Relaxed structures: Zn2SSe

The amount of Bi in Zn2SSe was varied, by putting it in place of one Se atom in cells of 28 and 16 atoms. In each cell the atoms and the lattice relaxed.

Zn2SSe (R3m), relaxed in rSCAN (GPAW):
{"group": "R3m", "cell": {"a": 3.9, "c": 19.123}, "sites": [["S", "3a", 0, 0, 0.8746], ["Se", "3a", 0, 0, 0.3756], ["Zn", "3a", 0, 0, 0.5036], ["Zn", "3a", 0, 0, 0.9962]]}

Bi substituting for Se in Zn2SSe (R3m), 14.3% Bi, spin-polarized, relaxed in PBEsol (VASP):
{"group": "R3", "cell": {"a": 10.315, "c": 19.386}, "sites": [["Bi", "3a", 0, 0, 0.2362], ["S", "3a", 0, 0, 0.7317], ["S", "9b", 0.0478, 0.8059, 0.4022], ["S", "9b", 0.1402, 0.4244, 0.7282], ["Se", "9b", 0.0488, 0.8124, 0.9007], ["Se", "9b", 0.1438, 0.4308, 0.2327], ["Zn", "3a", 0, 0, 0.3698], ["Zn", "3a", 0, 0, 0.8521], ["Zn", "9b", 0.0465, 0.8055, 0.5215], ["Zn", "9b", 0.0492, 0.8097, 0.028], ["Zn", "9b", 0.1323, 0.4159, 0.8471], ["Zn", "9b", 0.1462, 0.428, 0.3596]]}

Bi substituting for Se in Zn2SSe (R3m), 25% Bi, relaxed in PBEsol (VASP):
{"group": "R3m", "cell": {"a": 7.801, "c": 19.706}, "sites": [["Bi", "3a", 0, 0, 0.1201], ["S", "3a", 0, 0, 0.6241], ["S", "9b", 0.1675, 0.335, 0.9586], ["Se", "9b", 0.0001, 0.5001, 0.1234], ["Zn", "3a", 0, 0, 0.5044], ["Zn", "3a", 0, 0, 0.9905], ["Zn", "9b", 0.0141, 0.507, 0.5087], ["Zn", "9b", 0.1673, 0.3346, 0.3296]]}

Bi substituting for Se in Zn2SSe (R3m), 25% Bi, relaxed in rSCAN (GPAW):
{"group": "R3m", "cell": {"a": 7.839, "c": 19.749}, "sites": [["Bi", "3a", 0, 0, 0.3792], ["S", "3a", 0, 0, 0.8759], ["S", "9b", 0.0013, 0.5006, 0.8749], ["Se", "9b", 0.1668, 0.3335, 0.7097], ["Zn", "3a", 0, 0, 0.5088], ["Zn", "3a", 0, 0, 0.9957], ["Zn", "9b", 0.0009, 0.5004, 0.5039], ["Zn", "9b", 0.1739, 0.3478, 0.3249]]}
